Relaxed structures: ScVO4

In ScVO4, one V atom in 6 was replaced by Nb or Ta. All runs used one cell of 36 atoms, in which the atoms and the lattice relaxed.

ScVO4 (Cmcm), relaxed in HSE06:
{"group": "Cmcm", "cell": {"a": 5.659, "b": 8.472, "c": 6.538}, "sites": [["O", "8f", 0, 0.2434, 0.5466], ["O", "8g", 0.2402, 0.0279, 0.25], ["Sc", "4a", 0, 0, 0], ["V", "4c", 0, 0.3575, 0.75]]}

ScVO4 (Cmcm), relaxed in HISS+SOC:
{"group": "Cmcm", "cell": {"a": 5.64, "b": 8.436, "c": 6.519}, "sites": [["O", "8f", 0, 0.2441, 0.5475], ["O", "8g", 0.2403, 0.0279, 0.25], ["Sc", "4a", 0, 0, 0], ["V", "4c", 0, 0.358, 0.75]]}

Nb substituting for V in ScVO4 (Cmcm), 1 in 6, relaxed in HSE06:
{"group": "C2", "cell": {"a": 14.262, "b": 8.524, "c": 8.677, "beta": 115.25}, "sites": [["Nb", "2b", 0, 0.7256, 0.5], ["O", "4c", 0.0683, 0.8237, 0.9338], ["O", "4c", 0.0728, 0.851, 0.4276], ["O", "4c", 0.0792, 0.5538, 0.1624], ["O", "4c", 0.0794, 0.1141, 0.6588], ["O", "4c", 0.0851, 0.0546, 0.1707], ["O", "4c", 0.0927, 0.6058, 0.6858], ["O", "4c", 0.0983, 0.3312, 0.4041], ["O", "4c", 0.0992, 0.3384, 0.903], ["O", "4c", 0.2329, 0.3248, 0.267], ["O", "4c", 0.2352, 0.3391, 0.7668], ["O", "4c", 0.2479, 0.0568, 0.4922], ["O", "4c", 0.2493, 0.6087, 0.999], ["Sc", "4c", 0.0842, 0.0876, 0.4162], ["Sc", "4c", 0.0867, 0.5799, 0.9247], ["Sc", "4c", 0.2461, 0.0811, 0.243], ["V", "2a", 0, 0.9383, 0], ["V", "4c", 0.1658, 0.2256, 0.8317], ["V", "4c", 0.1669, 0.442, 0.3357]]}

Nb substituting for V in ScVO4 (Cmcm), 1 in 6, relaxed in PBEsol:
{"group": "C2", "cell": {"a": 14.183, "b": 8.475, "c": 8.645, "beta": 114.91}, "sites": [["Nb", "2b", 0, 0.7236, 0.5], ["O", "4c", 0.0698, 0.8243, 0.9327], ["O", "4c", 0.0742, 0.8497, 0.4263], ["O", "4c", 0.0786, 0.5568, 0.1622], ["O", "4c", 0.0791, 0.1109, 0.6583], ["O", "4c", 0.0851, 0.0576, 0.1714], ["O", "4c", 0.0929, 0.6027, 0.6861], ["O", "4c", 0.097, 0.3319, 0.4058], ["O", "4c", 0.0978, 0.3379, 0.9042], ["O", "4c", 0.234, 0.3254, 0.2657], ["O", "4c", 0.2364, 0.3385, 0.7654], ["O", "4c", 0.2476, 0.0597, 0.4914], ["O", "4c", 0.2491, 0.6058, 0.9985], ["Sc", "4c", 0.0842, 0.0877, 0.4164], ["Sc", "4c", 0.0868, 0.5802, 0.9249], ["Sc", "4c", 0.2461, 0.0813, 0.243], ["V", "2a", 0, 0.9402, 0], ["V", "4c", 0.1657, 0.2238, 0.8316], ["V", "4c", 0.1668, 0.444, 0.3358]]}

Nb substituting for V in ScVO4 (Cmcm), 1 in 6, relaxed in r2SCAN:
{"group": "C2", "cell": {"a": 14.234, "b": 8.477, "c": 8.677, "beta": 114.88}, "sites": [["Nb", "2b", 0, 0.723, 0.5], ["O", "4c", 0.0696, 0.8253, 0.933], ["O", "4c", 0.0739, 0.8489, 0.4265], ["O", "4c", 0.0789, 0.557, 0.1625], ["O", "4c", 0.0793, 0.1107, 0.6586], ["O", "4c", 0.085, 0.058, 0.171], ["O", "4c", 0.0929, 0.6027, 0.6861], ["O", "4c", 0.0972, 0.3329, 0.4055], ["O", "4c", 0.098, 0.3368, 0.904], ["O", "4c", 0.2339, 0.3264, 0.2657], ["O", "4c", 0.2363, 0.3374, 0.7656], ["O", "4c", 0.2478, 0.06, 0.4919], ["O", "4c", 0.2493, 0.6054, 0.999], ["Sc", "4c", 0.0842, 0.0877, 0.4163], ["Sc", "4c", 0.0868, 0.5801, 0.9248], ["Sc", "4c", 0.2461, 0.0812, 0.243], ["V", "2a", 0, 0.9408, 0], ["V", "4c", 0.1657, 0.2232, 0.8315], ["V", "4c", 0.1668, 0.4445, 0.3358]]}

Nb substituting for V in ScVO4 (Cmcm), 1 in 6, relaxed in HISS+SOC:
{"group": "C2", "cell": {"a": 14.223, "b": 8.487, "c": 8.652, "beta": 115.29}, "sites": [["Nb", "2b", 0, 0.7253, 0.5], ["O", "4c", 0.0681, 0.8243, 0.9342], ["O", "4c", 0.0727, 0.8507, 0.4278], ["O", "4c", 0.0791, 0.5537, 0.1627], ["O", "4c", 0.0795, 0.1142, 0.6589], ["O", "4c", 0.085, 0.0546, 0.1706], ["O", "4c", 0.0928, 0.6058, 0.686], ["O", "4c", 0.0986, 0.332, 0.404], ["O", "4c", 0.0995, 0.3377, 0.9028], ["O", "4c", 0.2325, 0.3254, 0.2673], ["O", "4c", 0.2349, 0.3384, 0.7672], ["O", "4c", 0.248, 0.0569, 0.4923], ["O", "4c", 0.2494, 0.6086, 0.9993], ["Sc", "4c", 0.0842, 0.0877, 0.4161], ["Sc", "4c", 0.0868, 0.5799, 0.9248], ["Sc", "4c", 0.246, 0.081, 0.2429], ["V", "2a", 0, 0.9385, 0], ["V", "4c", 0.1657, 0.2253, 0.8317], ["V", "4c", 0.1669, 0.4423, 0.3358]]}

Ta substituting for V in ScVO4 (Cmcm), 1 in 6, relaxed in HSE06:
{"group": "C2", "cell": {"a": 14.27, "b": 8.524, "c": 8.682, "beta": 115.25}, "sites": [["O", "4c", 0.0683, 0.8236, 0.934], ["O", "4c", 0.0733, 0.8518, 0.4272], ["O", "4c", 0.079, 0.5538, 0.1625], ["O", "4c", 0.0794, 0.1143, 0.6589], ["O", "4c", 0.0851, 0.0547, 0.1704], ["O", "4c", 0.0927, 0.6057, 0.686], ["O", "4c", 0.0983, 0.3313, 0.4042], ["O", "4c", 0.0992, 0.3384, 0.9031], ["O", "4c", 0.2327, 0.3247, 0.267], ["O", "4c", 0.2351, 0.3392, 0.7669], ["O", "4c", 0.2482, 0.0569, 0.4921], ["O", "4c", 0.2493, 0.6087, 0.9991], ["Sc", "4c", 0.0843, 0.0869, 0.4163], ["Sc", "4c", 0.087, 0.5798, 0.9256], ["Sc", "4c", 0.2457, 0.0811, 0.2425], ["Ta", "2b", 0, 0.7249, 0.5], ["V", "2a", 0, 0.9382, 0], ["V", "4c", 0.1657, 0.2257, 0.8316], ["V", "4c", 0.1669, 0.4419, 0.3359]]}

Ta substituting for V in ScVO4 (Cmcm), 1 in 6, relaxed in PBEsol:
{"group": "C2", "cell": {"a": 14.193, "b": 8.473, "c": 8.65, "beta": 114.94}, "sites": [["O", "4c", 0.0698, 0.8243, 0.9329], ["O", "4c", 0.0744, 0.8501, 0.4261], ["O", "4c", 0.0784, 0.5568, 0.1623], ["O", "4c", 0.0791, 0.1111, 0.6584], ["O", "4c", 0.0851, 0.0576, 0.1713], ["O", "4c", 0.0929, 0.6028, 0.6862], ["O", "4c", 0.097, 0.3318, 0.4058], ["O", "4c", 0.0977, 0.3379, 0.9044], ["O", "4c", 0.2339, 0.3255, 0.2657], ["O", "4c", 0.2362, 0.3388, 0.7656], ["O", "4c", 0.2478, 0.0598, 0.4913], ["O", "4c", 0.2491, 0.6059, 0.9985], ["Sc", "4c", 0.0843, 0.0869, 0.4166], ["Sc", "4c", 0.0871, 0.5801, 0.9258], ["Sc", "4c", 0.2457, 0.0814, 0.2426], ["Ta", "2b", 0, 0.7228, 0.5], ["V", "2a", 0, 0.9402, 0], ["V", "4c", 0.1655, 0.2239, 0.8316], ["V", "4c", 0.1667, 0.4439, 0.336]]}

Ta substituting for V in ScVO4 (Cmcm), 1 in 6, relaxed in r2SCAN:
{"group": "C2", "cell": {"a": 14.239, "b": 8.476, "c": 8.68, "beta": 114.9}, "sites": [["O", "4c", 0.0696, 0.8253, 0.9331], ["O", "4c", 0.0741, 0.8493, 0.4263], ["O", "4c", 0.0787, 0.557, 0.1625], ["O", "4c", 0.0794, 0.1108, 0.6587], ["O", "4c", 0.085, 0.0581, 0.1708], ["O", "4c", 0.0927, 0.603, 0.6858], ["O", "4c", 0.0971, 0.3328, 0.4054], ["O", "4c", 0.0981, 0.337, 0.904], ["O", "4c", 0.2337, 0.3264, 0.2656], ["O", "4c", 0.2363, 0.3375, 0.7655], ["O", "4c", 0.248, 0.06, 0.4918], ["O", "4c", 0.2493, 0.6055, 0.9989], ["Sc", "4c", 0.0843, 0.0868, 0.4164], ["Sc", "4c", 0.087, 0.58, 0.9255], ["Sc", "4c", 0.2458, 0.0812, 0.2427], ["Ta", "2b", 0, 0.7224, 0.5], ["V", "2a", 0, 0.9408, 0], ["V", "4c", 0.1657, 0.2233, 0.8315], ["V", "4c", 0.1668, 0.4444, 0.3358]]}

Ta substituting for V in ScVO4 (Cmcm), 1 in 6, relaxed in HISS+SOC:
{"group": "C2", "cell": {"a": 14.23, "b": 8.487, "c": 8.655, "beta": 115.3}, "sites": [["O", "4c", 0.0681, 0.8241, 0.9344], ["O", "4c", 0.0732, 0.8514, 0.4273], ["O", "4c", 0.079, 0.5536, 0.1627], ["O", "4c", 0.0795, 0.1144, 0.659], ["O", "4c", 0.0849, 0.0547, 0.1702], ["O", "4c", 0.0928, 0.6057, 0.6859], ["O", "4c", 0.0986, 0.3321, 0.4041], ["O", "4c", 0.0995, 0.3378, 0.9028], ["O", "4c", 0.2324, 0.3254, 0.2672], ["O", "4c", 0.2349, 0.3385, 0.7672], ["O", "4c", 0.2483, 0.0569, 0.4921], ["O", "4c", 0.2494, 0.6086, 0.9993], ["Sc", "4c", 0.0842, 0.087, 0.4161], ["Sc", "4c", 0.087, 0.5797, 0.9257], ["Sc", "4c", 0.2456, 0.081, 0.2424], ["Ta", "2b", 0, 0.7247, 0.5], ["V", "2a", 0, 0.9383, 0], ["V", "4c", 0.1657, 0.2254, 0.8315], ["V", "4c", 0.1669, 0.4422, 0.336]]}
